Relaxed structures: PbF2

Films of PbF2 with (010) faces were cut to different thicknesses. Each has the bulk's composition, and bare surfaces. The in-plane lattice was held at the bulk's, and all atoms relaxed.

PbF2 (Pnma), relaxed in PBEsol (GPAW):
{"group": "Pnma", "cell": {"a": 6.394, "b": 3.857, "c": 7.651}, "sites": [["F", "4c", 0.0246, 0.75, 0.6515], ["F", "4c", 0.1411, 0.75, 0.0662], ["Pb", "4c", 0.2435, 0.75, 0.3963]]}

The (010) surface of PbF2 (Pnma), 3.9 Å film, relaxed in PBEsol (GPAW):
12
Lattice="7.6541 0 0 0 6.3967 0 0 0 14.9286" pbc="T T F"
F 4.26 2.336 6.395
F 7.222 5.534 6.395
Pb 6.814 1.541 6.815
Pb 4.667 4.739 6.815
F 1.366 2.874 6.902
F 2.461 6.072 6.902
F 5.193 0.325 8.027
F 6.288 3.523 8.027
Pb 2.987 1.658 8.114
Pb 0.84 4.856 8.114
F 0.433 0.862 8.534
F 3.395 4.061 8.534

The (010) surface of PbF2 (Pnma), 3.9 Å film, relaxed in PBE (CP2K):
12
Lattice="7.8086 0 0 0 6.5658 0 0 0 14.9286" pbc="T T F"
F 4.406 2.435 6.362
F 7.307 5.718 6.362
Pb 6.948 1.586 6.859
F 1.358 2.93 6.861
Pb 4.765 4.869 6.859
F 2.546 6.213 6.861
F 5.262 0.353 8.067
Pb 3.044 1.697 8.07
F 6.45 3.636 8.067
Pb 0.861 4.98 8.07
F 0.502 0.848 8.566
F 3.402 4.131 8.566

The (010) surface of PbF2 (Pnma), 5.8 Å film, relaxed in PBEsol (GPAW):
18
Lattice="7.6541 0 0 0 6.3967 0 0 0 16.8571" pbc="T T F"
Pb 7.032 1.72 6.52
F 4.762 2.481 6.491
Pb 4.45 4.918 6.52
F 6.719 5.68 6.491
F 1.401 2.921 6.895
F 2.426 6.12 6.895
F 0.308 0.858 8.429
Pb 2.967 1.624 8.429
F 6.599 3.046 8.429
F 3.519 4.056 8.429
Pb 0.86 4.822 8.429
F 4.882 6.244 8.429
F 1.401 2.921 9.962
F 2.426 6.12 9.962
Pb 7.032 1.72 10.338
Pb 4.45 4.918 10.338
F 4.762 2.481 10.366
F 6.719 5.68 10.366

The (010) surface of PbF2 (Pnma), 5.8 Å film, relaxed in PBE (CP2K):
18
Lattice="7.8086 0 0 0 6.5658 0 0 0 16.8571" pbc="T T F"
F 4.925 2.575 6.369
F 6.788 5.858 6.369
Pb 7.188 1.752 6.482
Pb 4.525 5.035 6.482
F 1.446 3.006 6.884
F 2.458 6.289 6.884
F 0.312 0.844 8.429
Pb 3.009 1.648 8.429
F 6.763 3.137 8.429
F 3.592 4.127 8.429
Pb 0.895 4.931 8.429
F 4.95 6.42 8.429
F 1.446 3.006 9.973
F 2.458 6.289 9.973
Pb 7.188 1.752 10.375
Pb 4.525 5.035 10.375
F 4.925 2.575 10.488
F 6.788 5.858 10.488

The (010) surface of PbF2 (Pnma), 7.7 Å film, relaxed in PBEsol (GPAW):
24
Lattice="7.6541 0 0 0 6.3967 0 0 0 18.7857" pbc="T T F"
F 4.334 2.513 6.3
F 7.147 5.711 6.3
Pb 6.799 1.722 6.642
Pb 4.682 4.92 6.642
F 1.291 2.981 6.757
F 2.536 6.179 6.757
F 5.199 0.443 7.987
Pb 2.989 1.779 8.024
F 6.282 3.642 7.987
Pb 0.838 4.977 8.024
F 0.353 1.032 8.431
F 3.474 4.23 8.431
F 4.18 2.166 10.355
F 7.302 5.365 10.355
Pb 6.817 1.419 10.762
F 1.372 2.755 10.799
Pb 4.665 4.618 10.762
F 2.455 5.953 10.799
F 5.118 0.217 12.029
F 6.363 3.416 12.029
Pb 2.972 1.477 12.143
Pb 0.855 4.675 12.143
F 0.507 0.685 12.486
F 3.32 3.884 12.486

The (010) surface of PbF2 (Pnma), 7.7 Å film, relaxed in PBE (CP2K):
24
Lattice="7.8086 0 0 0 6.5658 0 0 0 18.7857" pbc="T T F"
F 4.462 2.643 6.209
F 7.251 5.926 6.209
Pb 6.949 1.808 6.605
Pb 4.764 5.09 6.605
F 1.31 3.1 6.718
F 2.594 6.383 6.718
F 5.285 0.51 7.932
F 6.428 3.793 7.932
Pb 3.074 1.877 7.962
Pb 0.83 5.16 7.962
F 0.366 1.073 8.429
F 3.538 4.356 8.429
F 4.27 2.21 10.357
F 7.443 5.492 10.357
Pb 6.978 1.406 10.824
Pb 4.734 4.689 10.824
F 1.38 2.773 10.854
F 2.524 6.056 10.854
F 5.214 0.183 12.068
F 6.499 3.466 12.068
Pb 3.045 1.475 12.181
Pb 0.86 4.758 12.181
F 0.558 0.639 12.577
F 3.347 3.922 12.577
